Relaxed structures: BaC2

In BaC2, one Ba atom in 8 was replaced by Sr or Y. All runs used one cell of 24 atoms, in which the atoms and the lattice relaxed.

BaC2 (C2/c), relaxed in r2SCAN:
{"group": "C2/c", "cell": {"a": 7.572, "b": 4.774, "c": 8.196, "beta": 108.77}, "sites": [["Ba", "4e", 0, 0.1863, 0.25], ["C", "8f", 0.2323, 0.349, 0.9469]]}

BaC2 (C2/c), relaxed in r2SCAN+D3(BJ)-ATM:
{"group": "C2/c", "cell": {"a": 7.531, "b": 4.766, "c": 8.145, "beta": 108.48}, "sites": [["Ba", "4e", 0, 0.1853, 0.25], ["C", "8f", 0.2306, 0.3499, 0.9472]]}

BaC2 (C2/c), relaxed in HISS:
{"group": "C2/c", "cell": {"a": 7.534, "b": 4.759, "c": 8.127, "beta": 108.49}, "sites": [["Ba", "4e", 0, 0.1869, 0.25], ["C", "8f", 0.2307, 0.3492, 0.9478]]}

Sr substituting for Ba in BaC2 (C2/c), 1 in 8, relaxed in PBEsol:
24
Lattice="4.5891 0 7.5739 7.5326 4.5974 -0.1079 -7.5326 4.5974 0.1079" pbc="T T T"
C -1.933 1.588 0.371
C 1.732 3.844 0.399
C -5.827 3.906 0.494
C -2.103 6.137 0.464
Ba 6.797 3.662 1.813
Ba 3.083 6.013 1.822
Ba 2.978 1.416 1.911
Ba -0.736 3.78 1.92
C 4.355 3.906 3.347
C -3.204 3.844 3.442
C 0.631 6.137 3.377
C 0.462 1.588 3.47
C 7.972 5.182 4.126
C 4.007 3.02 4.173
C 3.926 7.672 4.249
C 0.222 5.416 4.328
Ba 5.39 5.504 5.597
Ba 1.559 3.232 5.707
Sr 1.559 7.695 5.707
Ba -2.273 5.504 5.818
C 6.724 3.075 7.058
C 10.21 5.182 7.073
C 2.896 5.416 7.087
C 6.643 7.618 7.134

Sr substituting for Ba in BaC2 (C2/c), 1 in 8, relaxed in r2SCAN+D3(BJ)-ATM:
24
Lattice="4.6901 0 7.7485 7.5521 4.645 -0.0218 -7.5521 4.645 0.0218" pbc="T T T"
C -1.865 1.591 0.348
C -5.764 3.943 0.442
C 1.793 3.879 0.436
C -2.046 6.215 0.449
Ba 6.837 3.728 1.921
Ba -0.716 3.829 1.943
Ba 3.106 6.098 1.886
Ba 3.015 1.453 1.977
C -3.224 3.879 3.45
C 4.332 3.943 3.443
C 0.615 6.215 3.436
C 0.434 1.591 3.538
C 4.139 3.047 4.297
C 8.102 5.247 4.28
C 0.339 5.463 4.401
C 4.033 7.756 4.374
Ba 5.458 5.538 5.748
Ba 1.63 3.238 5.817
Sr 1.63 7.778 5.817
Ba -2.199 5.538 5.886
C 6.778 3.111 7.238
C 2.92 5.463 7.233
C 10.262 5.247 7.31
C 6.672 7.692 7.315

Sr substituting for Ba in BaC2 (C2/c), 1 in 8, relaxed in HSE06:
24
Lattice="4.6915 0 7.7588 7.5826 4.6438 -0.039 -7.5826 4.6438 0.039" pbc="T T T"
C -1.888 1.589 0.359
C 1.785 3.869 0.433
C -5.797 3.934 0.458
C -2.061 6.204 0.458
Ba 6.86 3.722 1.91
Ba -0.723 3.817 1.949
Ba 3.108 6.086 1.886
Ba 3.029 1.442 1.974
C 4.352 3.934 3.441
C 0.616 6.204 3.441
C 0.443 1.589 3.539
C -3.231 3.869 3.466
C 4.137 3.054 4.302
C 8.109 5.254 4.276
C 0.321 5.467 4.409
C 4.029 7.76 4.373
Ba 1.623 3.243 5.829
Ba 5.46 5.544 5.754
Sr 1.623 7.791 5.829
Ba -2.214 5.544 5.904
C 6.799 3.117 7.246
C 2.925 5.467 7.249
C 10.302 5.254 7.303
C 6.692 7.698 7.317

Y substituting for Ba in BaC2 (C2/c), 1 in 8, relaxed in r2SCAN:
24
Lattice="4.8522 0 7.5246 7.4837 4.7602 0.1864 -7.4837 4.7602 -0.1864" pbc="T T T"
C -1.769 1.469 0.234
C -5.526 4.058 0.268
C 1.787 4.057 0.364
Ba -0.658 3.656 1.835
Ba 3.128 1.465 1.931
Ba 3.04 6.225 1.924
Ba 6.826 3.761 2.021
C -3.103 4.057 3.305
C 0.453 1.469 3.435
C 4.21 4.058 3.401
C 0.518 5.413 3.851
C 0.778 6.641 3.86
C 4.416 3.124 4.216
C 3.913 7.985 4.311
C 8.299 5.32 4.41
Ba -1.909 5.736 5.538
Ba 1.768 3.324 5.597
Y 1.768 8.21 5.597
Ba 5.446 5.736 5.656
C 7.108 3.225 7.069
C 10.205 5.32 7.156
C 6.605 7.885 7.164
C 3.019 5.413 7.343
C 2.758 6.641 7.334

Y substituting for Ba in BaC2 (C2/c), 1 in 8, relaxed in r2SCAN+D3(BJ)-ATM:
24
Lattice="4.8322 0 7.4977 7.4488 4.7482 0.1884 -7.4488 4.7482 -0.1884" pbc="T T T"
C -1.755 1.466 0.233
C -5.49 4.047 0.266
C 1.779 4.053 0.36
Ba -0.654 3.651 1.827
Ba 3.114 1.466 1.925
Ba 3.026 6.215 1.918
Ba 6.795 3.749 2.016
C -3.087 4.053 3.294
C 0.447 1.466 3.422
C 4.182 4.047 3.389
C 0.528 5.396 3.838
C 0.767 6.628 3.837
C 4.404 3.116 4.202
C 3.9 7.959 4.293
C 8.261 5.306 4.397
Ba -1.897 5.719 5.519
Ba 1.762 3.311 5.576
Ba 5.421 5.719 5.633
Y 1.762 8.185 5.576
C 7.073 3.21 7.047
C 10.16 5.306 7.132
C 6.569 7.865 7.139
C 2.996 5.396 7.314
C 2.757 6.628 7.315
